Relaxed structures: BC2As

One point defect at a time was put into strained BC2As: B vacancy; C-on-B antisite; H interstitial. The perfect cell has 32 atoms. Its lattice was held, and the atoms relaxed.

BC2As (Pmm2), under +1% of biaxial strain in the (100) plane, relaxed in PBEsol (GPAW):
{"group": "Pmm2", "cell": {"a": 2.919, "b": 2.968, "c": 4.304}, "sites": [["As", "1d", 0.5, 0.5, 0.3804], ["B", "1b", 0, 0.5, 0.0701], ["C", "1a", 0, 0, 0.8774], ["C", "1c", 0.5, 0, 0.6731]]}

A neutral B vacancy in BC2As (Pmm2), under +1% of biaxial strain in the (100) plane, 32-atom cell, relaxed in PBEsol (GPAW):
{"group": "Fmm2", "cell": {"a": 11.675, "b": 11.872, "c": 8.608}, "sites": [["As", "8d", 0.1044, 0, 0.438], ["As", "8d", 0.1291, 0, 0.9289], ["As", "16e", 0.125, 0.2492, 0.4342], ["B", "4a", 0, 0, 0.088], ["B", "8b", 0.25, 0.25, 0.0916], ["B", "8c", 0, 0.2451, 0.0926], ["B", "8d", 0.2406, 0, 0.592], ["C", "8c", 0, 0.1219, 0.1843], ["C", "8c", 0, 0.1434, 0.6978], ["C", "16e", 0.1206, 0.1268, 0.7851], ["C", "16e", 0.1237, 0.1237, 0.2872], ["C", "16e", 0.2476, 0.1249, 0.6855]]}

A neutral C-on-B antisite in BC2As (Pmm2), under +1% of biaxial strain in the (100) plane, 32-atom cell, relaxed in PBEsol (GPAW):
{"group": "Fmm2", "cell": {"a": 11.675, "b": 11.872, "c": 8.608}, "sites": [["As", "8d", 0.1255, 0, 0.4385], ["As", "8d", 0.1255, 0, 0.9361], ["As", "16e", 0.1248, 0.249, 0.935], ["B", "4a", 0, 0, 0.0907], ["B", "8b", 0.25, 0.25, 0.0902], ["B", "8c", 0, 0.248, 0.5884], ["B", "8d", 0.2494, 0, 0.5923], ["C", "4a", 0, 0, 0.5882], ["C", "8c", 0, 0.1201, 0.6833], ["C", "8c", 0, 0.1261, 0.1872], ["C", "16e", 0.1228, 0.1256, 0.2889], ["C", "16e", 0.125, 0.1234, 0.7863], ["C", "16e", 0.2495, 0.1245, 0.686]]}

A neutral H interstitial in BC2As (Pmm2), under +1% of biaxial strain in the (100) plane, 32-atom cell, relaxed in PBEsol (GPAW):
33
Lattice="0 4.3039 -5.8375 0 4.3039 5.8375 5.9359 4.3039 0" pbc="T T T"
As 1.461 5.88 -4.383
C 2.956 7.168 -4.373
B 1.493 4.564 -2.861
C 2.965 8.051 -2.897
B 4.443 8.868 -2.861
C 0 3.703 -2.667
C 0 7.286 -1.628
As 4.438 5.934 -1.454
As 1.472 5.971 -1.457
As 4.464 10.275 -1.457
C 2.973 7.204 -1.449
C 0 2.889 -1.297
B 4.459 4.56 -0.056
B 1.477 8.864 -0.056
C 2.956 3.768 -0.001
B 1.451 4.61 0.019
C 2.98 8.072 -0.001
B 4.485 8.914 0.019
C 0 3.741 0.056
H 0 7.689 1.054
C 0 2.881 1.443
As 1.498 5.928 1.519
As 4.475 5.88 1.454
C 2.98 7.168 1.465
As 4.438 10.232 1.519
C 0 7.055 1.964
C 0 3.752 2.807
B 1.521 4.563 2.911
C 2.971 8.051 2.941
B 4.414 8.867 2.911
As 1.498 5.934 4.383
C 2.963 7.204 4.388
C 0 3.991 5.341
